Relaxed structures: InGa4Al3N8

A uniaxial stress strained InGa4Al3N8 along [001]. Positive strain is tensile. Indices refer to the conventional cell of the ordered crystal (Cm). The atoms and the rest of the lattice relaxed, so that the only stress is the imposed one.

InGa4Al3N8 (Cm), +1% uniaxial strain along [001], relaxed in PBE (VASP):
{"group": "Cm", "cell": {"a": 11.877, "b": 3.213, "c": 11.309, "beta": 118.22}, "sites": [["Al", "2a", 0.0025, 0, 0.8353], ["Al", "2a", 0.245, 0.5, 0.0345], ["Al", "2a", 0.253, 0, 0.7952], ["Ga", "2a", 0.006, 0.5, 0.5942], ["Ga", "2a", 0.2452, 0, 0.2862], ["Ga", "2a", 0.2594, 0.5, 0.5515], ["Ga", "2a", 0.4959, 0, 0.0721], ["In", "2a", 0.4994, 0.5, 0.3338], ["N", "2a", 0.0588, 0, 0.183], ["N", "2a", 0.0606, 0.5, 0.9394], ["N", "2a", 0.0674, 0, 0.7093], ["N", "2a", 0.0748, 0.5, 0.4702], ["N", "2a", 0.2954, 0.5, 0.2228], ["N", "2a", 0.3043, 0, 0.9846], ["N", "2a", 0.3151, 0, 0.4886], ["N", "2a", 0.3171, 0.5, 0.7493]]}

InGa4Al3N8 (Cm), +2% uniaxial strain along [001], relaxed in PBE (VASP):
{"group": "Cm", "cell": {"a": 11.886, "b": 3.204, "c": 11.421, "beta": 118.51}, "sites": [["Al", "2a", 0.0025, 0, 0.8352], ["Al", "2a", 0.2454, 0.5, 0.0348], ["Al", "2a", 0.2529, 0, 0.7953], ["Ga", "2a", 0.0058, 0.5, 0.594], ["Ga", "2a", 0.2457, 0, 0.2863], ["Ga", "2a", 0.2593, 0.5, 0.5518], ["Ga", "2a", 0.4963, 0, 0.0721], ["In", "2a", 0.0003, 0, 0.3338], ["N", "2a", 0.0588, 0, 0.1834], ["N", "2a", 0.0606, 0.5, 0.94], ["N", "2a", 0.0669, 0, 0.7096], ["N", "2a", 0.0743, 0.5, 0.4707], ["N", "2a", 0.2956, 0.5, 0.2223], ["N", "2a", 0.3043, 0, 0.9839], ["N", "2a", 0.3144, 0, 0.488], ["N", "2a", 0.3168, 0.5, 0.7488]]}

InGa4Al3N8 (Cm), +3% uniaxial strain along [001], relaxed in PBE (VASP):
{"group": "Cm", "cell": {"a": 11.894, "b": 3.196, "c": 11.533, "beta": 118.8}, "sites": [["Al", "2a", 0.0026, 0, 0.8352], ["Al", "2a", 0.2458, 0.5, 0.035], ["Al", "2a", 0.2529, 0, 0.7955], ["Ga", "2a", 0.0056, 0.5, 0.5938], ["Ga", "2a", 0.2462, 0, 0.2863], ["Ga", "2a", 0.2592, 0.5, 0.5521], ["Ga", "2a", 0.4967, 0, 0.0721], ["In", "2a", 0.0012, 0, 0.3338], ["N", "2a", 0.0588, 0, 0.1839], ["N", "2a", 0.0606, 0.5, 0.9404], ["N", "2a", 0.0664, 0, 0.7099], ["N", "2a", 0.0737, 0.5, 0.4712], ["N", "2a", 0.2958, 0.5, 0.2218], ["N", "2a", 0.3042, 0, 0.9834], ["N", "2a", 0.3138, 0, 0.4875], ["N", "2a", 0.3164, 0.5, 0.7483]]}

InGa4Al3N8 (Cm), +3% uniaxial strain along [001], other dimensions held, relaxed in PBE (VASP):
{"group": "Cm", "cell": {"a": 11.947, "b": 3.222, "c": 11.533, "beta": 118.64}, "sites": [["Al", "2a", 0.2471, 0.5, 0.2045], ["Al", "2a", 0.2544, 0, 0.9652], ["Al", "2a", 0.4974, 0.5, 0.1648], ["Ga", "2a", 0.0034, 0.5, 0.9278], ["Ga", "2a", 0.2409, 0, 0.4482], ["Ga", "2a", 0.2541, 0.5, 0.7141], ["Ga", "2a", 0.4943, 0, 0.4061], ["In", "2a", 0.4991, 0.5, 0.666], ["N", "2a", 0.1834, 0, 0.2513], ["N", "2a", 0.1859, 0.5, 0.512], ["N", "2a", 0.1957, 0.5, 0.0163], ["N", "2a", 0.2041, 0, 0.7779], ["N", "2a", 0.4262, 0, 0.5293], ["N", "2a", 0.4333, 0.5, 0.2903], ["N", "2a", 0.4394, 0, 0.0599], ["N", "2a", 0.4412, 0.5, 0.8164]]}
